Relaxed structures: VMoN2

Hydrostatic pressure was applied to VMoN2. The atoms and the lattice relaxed at each pressure.

VMoN2 (P4/mmm), at 3 GPa, spin-polarized, relaxed in PBEsol (Quantum ESPRESSO):
{"group": "P4/mmm", "cell": {"a": 2.966, "c": 4.176}, "sites": [["Mo", "1d", 0.5, 0.5, 0.5], ["N", "1b", 0, 0, 0.5], ["N", "1c", 0.5, 0.5, 0], ["V", "1a", 0, 0, 0]]}

VMoN2 (P4/mmm), at 6 GPa, spin-polarized, relaxed in PBEsol (Quantum ESPRESSO):
{"group": "P4/mmm", "cell": {"a": 2.957, "c": 4.163}, "sites": [["Mo", "1d", 0.5, 0.5, 0.5], ["N", "1b", 0, 0, 0.5], ["N", "1c", 0.5, 0.5, 0], ["V", "1a", 0, 0, 0]]}

VMoN2 (P4/mmm), at 9 GPa, spin-polarized, relaxed in PBEsol (Quantum ESPRESSO):
{"group": "P4/mmm", "cell": {"a": 2.95, "c": 4.151}, "sites": [["Mo", "1d", 0.5, 0.5, 0.5], ["N", "1b", 0, 0, 0.5], ["N", "1c", 0.5, 0.5, 0], ["V", "1a", 0, 0, 0]]}
